Crystal record: Na5HCl4 (C2/m)

Na5HCl4 was built from Cs5HF4 (C2/m) by replacing Cs by Na, then replacing F by Cl.

Method
Structure relaxed by r2SCAN in the program VASP. Also run on that structure: the hybrid HSE06 (VASP). Relaxed separately: PBEsol (GPAW) and the machine-learned potential SevenNet-0+D3(BJ).

Computing times, on virtual CPUs of a shared Intel Xeon server
Method | k-points | One run
r2SCAN (VASP) | 8×8×8 | not given
r2SCAN (GPAW) | 8×8×8 | 24 min on 8 CPUs
PBEsol (GPAW) | 8×8×8 | 6.8 min on 8 CPUs
mBJ (VASP) | 8×8×8 | not given
OFR2 (VASP) | 8×8×8 | not given
HSE06 (VASP) | 5×5×5 | not given
SevenNet-0+D3(BJ) | n/a | under 1 s on 1 CPU
One run is the wall time to compute the 10-atom cell from scratch, at fixed geometry with those k-points, plus any analysis of its bands, orbitals and charges, which differs between methods.

Structure
The crystal is monoclinic (C2/m). Its primitive cell in POSCAR format:
Na5HCl4
1.0
0 0 -3.8685
-4.5269 -4.5689 1.9343
-7.1248 4.5825 1.9343
H Cl Na
1 4 5
Direct
0 0.5 0.5
0.8016 0.9078 0.6954
0.1984 0.0922 0.3046
0.6012 0.3052 0.8972
0.3988 0.6948 0.1028
0 0 0
0.8046 0.3969 0.2122
0.1954 0.6031 0.7878
0.5909 0.7721 0.4097
0.4091 0.2279 0.5903

Stability
At 0 K, SevenNet-0+D3(BJ) finds no imaginary vibration in a supercell of 40 atoms.

Properties
Property | Method and value
Band gap (eV) | r2SCAN gives 4.98, HSE06 gives 5.45, PBEsol gives 4.15
Formation energy (eV/atom) | r2SCAN gives −1.710, PBEsol gives −1.505, SevenNet-0+D3(BJ) gives −1.628
Volume per atom (Å³) | r2SCAN gives 20.62, PBEsol gives 20.66, SevenNet-0+D3(BJ) gives 20.55
Bulk modulus (GPa) | SevenNet-0+D3(BJ) gives 27
Harmonic-mean electron mass (m_e) | r2SCAN gives 0.684, PBEsol gives 0.669

In r2SCAN the gap is indirect; the valence edge is mainly H s; the conduction edge is mainly Na s and Cl s. mBJ in the program VASP disagrees on the band gap, giving 7.23 eV.